Relaxed structures: Li8CoO6

A uniaxial stress strained Li8CoO6 along [0001]. Positive strain is tensile. Indices refer to the conventional cell of the ordered crystal (P63cm). The atoms and the rest of the lattice relaxed, so that the only stress is the imposed one.

Li8CoO6 (P63cm), spin-polarized, relaxed in PBE (Quantum ESPRESSO):
{"group": "P6_3cm", "cell": {"a": 5.489, "c": 10.892}, "sites": [["Co", "2a", 0, 0, 0.4957], ["Li", "4b", "1/3", "2/3", 0.4043], ["Li", "6c", 0, 0.3087, 0.267], ["Li", "6c", 0, 0.3853, 0.629], ["O", "2a", 0, 0, 0.1688], ["O", "4b", "1/3", "2/3", 0.2178], ["O", "6c", 0, 0.3044, 0.4485]]}

Li8CoO6 (P63cm), -1% uniaxial strain along [0001], spin-polarized, relaxed in PBE (Quantum ESPRESSO):
{"group": "P6_3cm", "cell": {"a": 5.501, "c": 10.791}, "sites": [["Co", "2a", 0, 0, 0.4953], ["Li", "4b", "1/3", "2/3", 0.4048], ["Li", "6c", 0, 0.3086, 0.2668], ["Li", "6c", 0, 0.386, 0.6288], ["O", "2a", 0, 0, 0.1692], ["O", "4b", "1/3", "2/3", 0.2174], ["O", "6c", 0, 0.3048, 0.4488]]}

Li8CoO6 (P63cm), +1% uniaxial strain along [0001], spin-polarized, relaxed in PBE (Quantum ESPRESSO):
{"group": "P6_3cm", "cell": {"a": 5.475, "c": 11.009}, "sites": [["Co", "2a", 0, 0, 0.4962], ["Li", "4b", "1/3", "2/3", 0.4038], ["Li", "6c", 0, 0.3085, 0.2671], ["Li", "6c", 0, 0.3853, 0.6291], ["O", "2a", 0, 0, 0.1679], ["O", "4b", "1/3", "2/3", 0.2182], ["O", "6c", 0, 0.3043, 0.4484]]}

Li8CoO6 (P63cm), +2% uniaxial strain along [0001], spin-polarized, relaxed in PBE (Quantum ESPRESSO):
{"group": "P6_3cm", "cell": {"a": 5.461, "c": 11.118}, "sites": [["Co", "2a", 0, 0, 0.4965], ["Li", "4b", "1/3", "2/3", 0.4036], ["Li", "6c", 0, 0.3086, 0.2672], ["Li", "6c", 0, 0.3851, 0.6293], ["O", "2a", 0, 0, 0.1669], ["O", "4b", "1/3", "2/3", 0.2186], ["O", "6c", 0, 0.3043, 0.4482]]}

Li8CoO6 (P63cm), +2% uniaxial strain along [0001], other dimensions held, spin-polarized, relaxed in PBE (Quantum ESPRESSO):
{"group": "P6_3cm", "cell": {"a": 5.488, "c": 11.118}, "sites": [["Co", "2a", 0, 0, 0.4963], ["Li", "4b", "1/3", "2/3", 0.4037], ["Li", "6c", 0, 0.3088, 0.2671], ["Li", "6c", 0, 0.3845, 0.6295], ["O", "2a", 0, 0, 0.1669], ["O", "4b", "1/3", "2/3", 0.2185], ["O", "6c", 0, 0.3034, 0.4482]]}
